Relaxed structures: Sc2InN3

The Sc and In atoms of Sc2InN3 were arranged in different patterns on the sites that they share. All patterns used one cell of 12 atoms with 6 of these sites, and the atoms and the lattice relaxed.

Sc2InN3 (C2/m), C2/m order with 44% unlike pairs, relaxed in PBEsol (VASP):
{"group": "C2/m", "cell": {"a": 16.594, "b": 3.22, "c": 5.533, "beta": 108.85}, "sites": [["In", "4i", 0.165, 0, 0.8284], ["N", "4i", 0.0801, 0.5, 0.9182], ["N", "4i", 0.0804, 0, 0.4041], ["N", "4i", 0.2484, 0, 0.2606], ["Sc", "2a", 0, 0, 0], ["Sc", "2d", 0, 0.5, 0.5], ["Sc", "4i", 0.1663, 0.5, 0.3296]]}

Sc2InN3 (C2/m), C2/m order with 50% unlike pairs, relaxed in PBEsol (VASP):
{"group": "C2/m", "cell": {"a": 16.604, "b": 3.212, "c": 5.56, "beta": 109.14}, "sites": [["In", "4i", 0.086, 0, 0.4187], ["N", "2a", 0, 0, 0], ["N", "2d", 0, 0.5, 0.5], ["N", "4i", 0.1676, 0, 0.8466], ["N", "4i", 0.1718, 0.5, 0.3294], ["Sc", "4i", 0.083, 0.5, 0.9158], ["Sc", "4i", 0.2495, 0, 0.2479]]}
